Crystal record: ScZrRuAu (P4mm)

This crystal was derived from ScZrRuRh (P4mm) by replacing Rh by Au.

Structure relaxed by r2SCAN in our DFT code. Relaxed separately: PBEsol (our DFT code).

Computing times, on virtual CPUs of a shared AMD EPYC server
Method | k-points | One run
r2SCAN (our DFT code) | 11×11×6 | 44 s on 1 CPU
PBEsol (our DFT code) | 11×11×6 | 22 s on 1 CPU
HSE06 (our DFT code) | 9×9×5 | 72 s on 2 CPUs
HSE12 (our DFT code) | 9×9×5 | 96 s on 2 CPUs
RPA@r2SCAN (VASP) | n/a | not given
One run is the wall time to compute the 4-atom cell from scratch, at fixed geometry with those k-points, plus any analysis of its bands, orbitals and charges, which differs between methods. The RPA's time for a cell covers about twenty starts of its program, on the primitive cell and several k-meshes, which count as one run.

The plasma energy is the unscreened one, from the bands' slopes on the Fermi surface, which was sampled on a fine grid of its own, and not on the k-mesh. It is not the plasmon's energy, which is shifted by transitions between bands. Among metals that have been measured, Drude fits to optical data mostly come within 10% of such values for simple and noble metals. They are up to about 40% lower for transition metals and their compounds, and lower still for strongly correlated ones. The mean over directions is a root mean square. Spin-orbit coupling can matter with Au: in tests on metals with 5d elements, it lowered the plasma energy by 5% typically and 17% at most. The product ρλ of resistivity and mean free path follows from the Fermi surface alone, which was sampled on a fine grid of its own, and not on the k-mesh. It assumes one mean free path λ for all electrons, and gives neither ρ nor λ by itself. The smaller it is, the less resistivity a thin film's or wire's surfaces add. As a guide to real films it is rough: among metals that have been measured, fits to resistivity against thickness match it for some, and are larger for most, at times tenfold. The mean over directions is a harmonic one. Spin-orbit coupling can matter with Au: in tests on W and Pt, it raised ρλ by 10 to 25%.

The crystal is tetragonal (P4mm). Its primitive cell in extended XYZ format, in Å:
4
Lattice="3.2764 0 0 0 3.2764 0 0 0 6.8186" pbc="T T T"
Sc 0 0 0.073
Zr 0 0 3.257
Ru 1.638 1.638 1.724
Au 1.638 1.638 5.137

Formation energy (eV/atom): r2SCAN gives −0.704, PBEsol gives −0.646
Volume per atom (Å³): r2SCAN gives 18.30, PBEsol gives 17.81
Drude plasma energy (mean over directions), in eV: r2SCAN gives 5.00, PBEsol gives 5.02
Resistivity times mean free path, ρλ (mean over directions), in 10⁻¹⁶ Ω m²: r2SCAN gives 10.9, PBEsol gives 10.1

It has no band gap in r2SCAN. It has none in HSE06 or HSE12 either.

At 0 K, PBEsol finds an imaginary vibration in a supercell of 128 atoms, which may only come from too few k-points, though PBEsol in the program VASP finds no imaginary vibration at the zone centre. The RPA's numerical error is about 5 meV per atom in a crystal with a clear gap and 15 in one without, or at times three times that, so it doesn't resolve smaller differences. In RPA@r2SCAN (VASP), at the r2SCAN geometry, this crystal's formation energy from the elements is −0.645 eV/atom.